Relaxed structures: CdSiAs2

In CdSiAs2, a fraction x of the As atoms was replaced by N. Every composition used one cell of 8 atoms with 4 of these sites, and the atoms and the lattice relaxed.

Cd2Si2As3N (C2), relaxed in r2SCAN (VASP):
{"group": "C2", "cell": {"a": 11.239, "b": 5.789, "c": 5.604, "beta": 116.8}, "sites": [["As", "2a", 0, 0.5622, 0], ["As", "4c", 0.249, 0.6158, 0.7059], ["Cd", "4c", 0.1132, 0.9109, 0.8351], ["N", "2b", 0, 0.2014, 0.5], ["Si", "4c", 0.1067, 0.3415, 0.3958]]}

CdSiAsN (I212121), unstable to distortion according to a learned potential, relaxed in PBEsol (our DFT code):
{"group": "I2_12_12_1", "cell": {"a": 5.159, "b": 5.752, "c": 9.292}, "sites": [["As", "4a", 0.203, 0, 0.25], ["Cd", "4c", 0, 0.25, 0.5914], ["N", "4b", 0.25, 0.3911, 0], ["Si", "4c", 0, 0.25, 0.0893]]}

Cd2Si2AsN3 (C2), relaxed in r2SCAN (VASP) (doubtful: it relaxed to a cell whose proportions differ from the given one's by over 8%):
{"group": "C2", "cell": {"a": 9.266, "b": 5.013, "c": 5.855, "beta": 117.14}, "sites": [["As", "2a", 0, 0.2072, 0], ["Cd", "4c", 0.1264, 0.8604, 0.8157], ["N", "2b", 0, 0.5441, 0.5], ["N", "4c", 0.23, 0.119, 0.6047], ["Si", "4c", 0.1436, 0.3949, 0.4285]]}

CdSiN2 (I-42d), relaxed in PBEsol (our DFT code):
{"group": "I-42d", "cell": {"a": 4.767, "c": 8.238}, "sites": [["Cd", "4a", 0, 0, 0], ["N", "8d", 0.1608, 0.75, 0.625], ["Si", "4b", 0, 0, 0.5]]}
